Relaxed structures: BiSb3S3Te3

Sheets with different numbers of (001) layers were taken from layered BiSb3S3Te3, stacked as in the bulk. Indices refer to the conventional cell of the ordered crystal (Pm). Each sheet stands free in vacuum, and its atoms and in-plane lattice relaxed.

BiSb3S3Te3 (Pm), relaxed in HSE06+D3 (VASP):
{"group": "Pm", "cell": {"a": 7.29, "b": 4.108, "c": 10.375, "beta": 103.15}, "sites": [["Bi", "1b", 0.1294, 0.5, 0.8138], ["S", "1a", 0.2503, 0, 0.668], ["S", "1b", 0.2668, 0.5, 0.306], ["S", "1b", 0.4688, 0.5, 0.9996], ["Sb", "1a", 0.375, 0, 0.1605], ["Sb", "1a", 0.5761, 0, 0.8019], ["Sb", "1b", 0.9201, 0.5, 0.2235], ["Te", "1a", 0.816, 0, 0.3853], ["Te", "1a", 0.9996, 0, 0.9973], ["Te", "1b", 0.6979, 0.5, 0.644]]}

BiSb3S3Te3 (Pm), relaxed in rVV10 (our DFT code):
{"group": "Pm", "cell": {"a": 7.336, "b": 4.224, "c": 10.282, "beta": 104.52}, "sites": [["Bi", "1b", 0.1169, 0.5, 0.8043], ["S", "1a", 0.2292, 0, 0.6538], ["S", "1b", 0.283, 0.5, 0.3239], ["S", "1b", 0.4847, 0.5, 0.0075], ["Sb", "1a", 0.3967, 0, 0.1751], ["Sb", "1a", 0.5686, 0, 0.8012], ["Sb", "1b", 0.9284, 0.5, 0.2192], ["Te", "1a", 0.8118, 0, 0.3858], ["Te", "1a", 0.9962, 0, 0.9956], ["Te", "1b", 0.6845, 0.5, 0.6336]]}

A sheet of BiSb3S3Te3 (Pm), 1 layer, relaxed in HSE06+D3 (VASP):
10
Lattice="4.0825 0 0 0 7.2197 0 0 0 20.4948" pbc="T T F"
Te 0 5.103 6.24
S 2.041 1.261 7.271
Sb 2.041 6.086 7.941
Sb 0 2.331 8.767
Te 0 7.183 10.342
S 2.041 3.392 10.436
Bi 2.041 1.329 12.23
Sb 0 4.621 12.444
S 0 2.532 13.74
Te 2.041 5.87 14.051

A sheet of BiSb3S3Te3 (Pm), 1 layer, relaxed in rVV10 (our DFT code):
10
Lattice="4.1873 0 0 0 7.2365 0 0 0 20.4948" pbc="T T F"
Te 0 4.899 6.384
S 2.094 1.27 7.124
Sb 2.094 6.117 8.062
Sb 0 2.431 8.626
S 2.094 3.519 10.336
Te 0 7.188 10.347
Bi 2.094 1.318 12.263
Sb 0 4.637 12.424
S 0 2.499 13.807
Te 2.094 5.922 14.089

A sheet of BiSb3S3Te3 (Pm), 1 layer, relaxed in r2SCAN+D3(BJ) (our DFT code):
10
Lattice="4.1087 0 0 0 7.1413 0 0 0 20.4948" pbc="T T F"
Te 0 4.943 6.327
S 2.054 1.264 7.219
Sb 2.054 6.026 8.006
Sb 0 2.368 8.718
Te 0 7.096 10.33
S 2.054 3.423 10.4
Bi 2.054 1.293 12.23
Sb 0 4.566 12.424
S 0 2.474 13.757
Te 2.054 5.824 14.052

A sheet of BiSb3S3Te3 (Pm), 2 layers, relaxed in HSE06+D3 (VASP):
20
Lattice="4.093 0 0 0 7.2563 0 0 0 30.4484" pbc="T T F"
Te 0 5.203 6.146
S 2.047 1.333 7.138
Sb 2.047 6.201 7.838
Sb 0 2.416 8.617
Te 0 0.062 10.219
S 2.047 3.483 10.278
Bi 2.047 1.424 12.102
Sb 0 4.706 12.237
S 0 2.651 13.586
Te 2.047 5.964 13.846
Te 0 0.215 16.508
S 2.047 3.688 17.34
Sb 2.047 1.342 18.152
Sb 0 4.81 18.813
Te 0 2.45 20.454
S 2.047 5.88 20.463
Bi 2.047 3.839 22.301
Sb 0 7.13 22.508
S 0 5.041 23.811
Te 2.047 1.13 24.102

A sheet of BiSb3S3Te3 (Pm), 2 layers, relaxed in rVV10 (our DFT code):
20
Lattice="4.2035 0 0 0 7.2795 0 0 0 30.4484" pbc="T T F"
Te 0 4.915 6.37
S 2.102 1.24 7.085
Sb 2.102 6.133 8.048
Sb 0 2.418 8.557
S 2.102 3.516 10.26
Te 0 7.235 10.316
Bi 2.102 1.308 12.236
Sb 0 4.619 12.284
S 0 2.523 13.755
Te 2.102 5.902 13.969
Te 0 0.21 16.462
S 2.102 3.827 17.118
Sb 2.102 1.479 18.132
Sb 0 5.022 18.618
S 2.102 6.098 20.317
Te 0 2.531 20.375
Bi 2.102 3.912 22.275
Sb 0 7.241 22.412
S 0 5.096 23.799
Te 2.102 1.242 24.072

A sheet of BiSb3S3Te3 (Pm), 2 layers, relaxed in r2SCAN+D3(BJ) (our DFT code):
20
Lattice="4.118 0 0 0 7.1738 0 0 0 30.4484" pbc="T T F"
Te 0 4.972 6.261
S 2.059 1.262 7.121
Sb 2.059 6.063 7.937
Sb 0 2.38 8.599
Te 0 7.156 10.242
S 2.059 3.442 10.274
Bi 2.059 1.306 12.147
Sb 0 4.572 12.231
S 0 2.522 13.643
Te 2.059 5.829 13.874
Te 0 0.225 16.521
S 2.059 3.745 17.256
Sb 2.059 1.416 18.165
Sb 0 4.894 18.741
Te 0 2.474 20.413
S 2.059 5.949 20.406
Bi 2.059 3.834 22.281
Sb 0 7.11 22.461
S 0 5.012 23.803
Te 2.059 1.196 24.082
